Crystal record: NiRh3Cu2Al2 (Fmm2)

This crystal was built from Ni2CuAl (Pmm2; itself made from Al by substitution) by replacing 75% of the Ni by Rh in an ordered pattern.

How was it computed?
The geometry is from PBEsol (VASP, 500 eV cutoff) under symmetry constraints. Values from the machine-learned potential PET-OMat-S follow a separate relaxation.

Computing times, on virtual CPUs of a shared server
Method | k-points | One run
PBEsol (VASP) | 10×10×10 | 2.1 min on 6 CPUs
r2SCAN (VASP) | 10×10×10 | 7.9 min on 8 CPUs
PET-OMat-S | n/a | under 1 s on 1 CPU
One run is the wall time to compute the 8-atom cell from scratch, at fixed geometry with those k-points, plus any analysis of its bands, orbitals and charges, which differs between methods.

The density of states is a broadened average over interpolated bands, and can be 20% or more from the value at the Fermi level itself. The properties listed below are for a state with no moment on Ni.

Where are the atoms?
data_NiRh3Cu2Al2
_symmetry_space_group_name_H-M 'Fmm2'
_symmetry_Int_Tables_number 42
_cell_length_a 5.342
_cell_length_b 7.318
_cell_length_c 10.385
_cell_angle_alpha 90
_cell_angle_beta 90
_cell_angle_gamma 90
loop_
_atom_site_label
_atom_site_fract_x
_atom_site_fract_y
_atom_site_fract_z
Al1 0.25 0.25 0.2482
Rh1 0.25 0.25 0.4954
Rh2 0 0 0.6319
Ni1 0 0 0.1282
Cu1 0 0 0.8803
Cu2 0 0 0.3725

What is known of its stability?
At 0 K, PET-OMat-S finds no imaginary vibration in a supercell of 64 atoms. Its PBEsol energy of mixing from Ni2CuAl and Rh2CuAl in the Pmm2 structure is +16 meV/atom.

What does the calculation predict?
Property | Method and value
Formation energy (eV/atom) | PBEsol gives −0.299, PET-OMat-S gives −0.306
Volume per atom (Å³) | PBEsol gives 12.69, PET-OMat-S gives 13.11
Bulk modulus (GPa) | PET-OMat-S gives 177
Density of states within 0.4 eV of E_F (states/eV per atom) | PBEsol gives 0.81

It has no band gap in PBEsol, and the states at the Fermi level are mainly Rh d.